Tetragonal Zr8FeNiCo2 from first principles

Zr8FeNiCo2 was derived from Zr4FeCo (I422) by making a 1 + 1 superlattice of Fe and Ni (001) planes.

Method
Structure relaxed by r2SCAN in the program VASP. Also run on that structure: all-electron LDA (FLEUR). Relaxed separately: PBEsol (VASP) and the machine-learned potential MACE-MPA-0.

Computing times, on virtual CPUs of a shared AMD EPYC server
Method | k-points | One run
r2SCAN (VASP) | 6×6×6 | not given
r2SCAN (GPAW) | 6×6×6 | 10 min on 8 CPUs
PBEsol (VASP) | 6×6×6 | not given
LDA (FLEUR) | 6×6×6 | not given
r2SCAN+rVV10 (VASP) | 6×6×6 | not given
MN12-L (VASP) | 6×6×6 | not given
MACE-MPA-0 | n/a | under 1 s on 1 CPU
One run is the wall time to compute the 12-atom cell from scratch, at fixed geometry with those k-points, plus any analysis of its bands, orbitals and charges, which differs between methods.

The properties listed below are for a state with no moment on Co, Fe or Ni. The density of states is a broadened average over interpolated bands, and can be 20% or more from the value at the Fermi level itself.

Structure
data_Zr8FeNiCo2
_symmetry_space_group_name_H-M 'P422'
_symmetry_Int_Tables_number 89
_cell_length_a 6.307
_cell_length_b 6.307
_cell_length_c 5.562
_cell_angle_alpha 90
_cell_angle_beta 90
_cell_angle_gamma 90
loop_
_atom_site_label
_atom_site_fract_x
_atom_site_fract_y
_atom_site_fract_z
Ni1 0 0 0
Fe1 0.5 0.5 0.5
Co1 0.5 0.5 0
Co2 0 0 0.5
Zr1 0.1776 0.3294 0.2519

Properties
Property | Method and value
Formation energy (eV/atom) | r2SCAN gives −0.158, PBEsol gives −0.271, MACE-MPA-0 gives −0.251
Volume per atom (Å³) | r2SCAN gives 18.44, PBEsol gives 17.71, MACE-MPA-0 gives 18.56
Bulk modulus (GPa) | MACE-MPA-0 gives 119
Density of states within 0.4 eV of E_F (states/eV per atom) | r2SCAN gives 1.06, PBEsol gives 1.23, LDA gives 1.19

It has no band gap in r2SCAN, and the states at the Fermi level are mainly Zr d and Co d.

Stability
At 0 K, MACE-MPA-0 finds no imaginary vibration in a supercell of 24 atoms.